Relaxed structures: Ti2CN

One point defect at a time was put into Ti2CN: C vacancy; N-on-C antisite; N vacancy. The perfect cell has 32 atoms. Its lattice was held, and the atoms relaxed.

A neutral N-on-C antisite in Ti2CN (P4/mmm), 32-atom cell, relaxed in PBE (Quantum ESPRESSO):
{"group": "I4/mmm", "cell": {"a": 8.572, "c": 8.576}, "sites": [["C", "2b", 0, 0, 0.5], ["C", "4c", 0, 0.5, 0], ["C", "8h", 0.2494, 0.2494, 0], ["N", "2a", 0, 0, 0], ["N", "16n", 0, 0.2492, 0.2492], ["Ti", "4d", 0, 0.5, 0.25], ["Ti", "4e", 0, 0, 0.2538], ["Ti", "8f", 0.25, 0.25, 0.25], ["Ti", "8i", 0, 0.2507, 0], ["Ti", "8j", 0, 0.2503, 0.5]]}

A neutral N vacancy in Ti2CN (P4/mmm), 32-atom cell, relaxed in PBE (Quantum ESPRESSO):
{"group": "I4/mmm", "cell": {"a": 8.572, "c": 8.576}, "sites": [["C", "16n", 0, 0.2485, 0.2484], ["N", "2b", 0, 0, 0.5], ["N", "4c", 0, 0.5, 0], ["N", "8h", 0.2488, 0.2488, 0], ["Ti", "4d", 0, 0.5, 0.25], ["Ti", "4e", 0, 0, 0.263], ["Ti", "8f", 0.25, 0.25, 0.25], ["Ti", "8i", 0, 0.2617, 0], ["Ti", "8j", 0, 0.2517, 0.5]]}
